Relaxed structures: Cd4SSeTe2

In Cd4SSeTe2, a fraction x of the Cd atoms was replaced by Zn. Every composition used one cell of 16 atoms with 8 of these sites, and the atoms and the lattice relaxed.

Cd4SSeTe2 (Cm), relaxed in PBEsol (VASP):
{"group": "Cm", "cell": {"a": 7.615, "b": 4.41, "c": 14.62, "beta": 100.1}, "sites": [["Cd", "2a", 0.0059, 0, 0.0178], ["Cd", "2a", 0.2498, 0, 0.7488], ["Cd", "2a", 0.252, 0.5, 0.2566], ["Cd", "2a", 0.4923, 0, 0.4781], ["S", "2a", 0.3106, 0.5, 0.4326], ["Se", "2a", 0.0668, 0, 0.2003], ["Te", "2a", 0.0582, 0.5, 0.6734], ["Te", "2a", 0.3143, 0, 0.9424]]}

Zn4SSeTe2 (Cm), relaxed in PBEsol (VASP):
{"group": "Cm", "cell": {"a": 7.092, "b": 4.105, "c": 13.572, "beta": 100.12}, "sites": [["S", "2a", 0.1894, 0, 0.569], ["Se", "2a", 0.4329, 0.5, 0.8], ["Te", "2a", 0.1855, 0.5, 0.0566], ["Te", "2a", 0.4425, 0, 0.3258], ["Zn", "2a", 0.0071, 0.5, 0.5222], ["Zn", "2a", 0.2473, 0, 0.7431], ["Zn", "2a", 0.2512, 0.5, 0.2513], ["Zn", "2a", 0.494, 0.5, 0.9819]]}
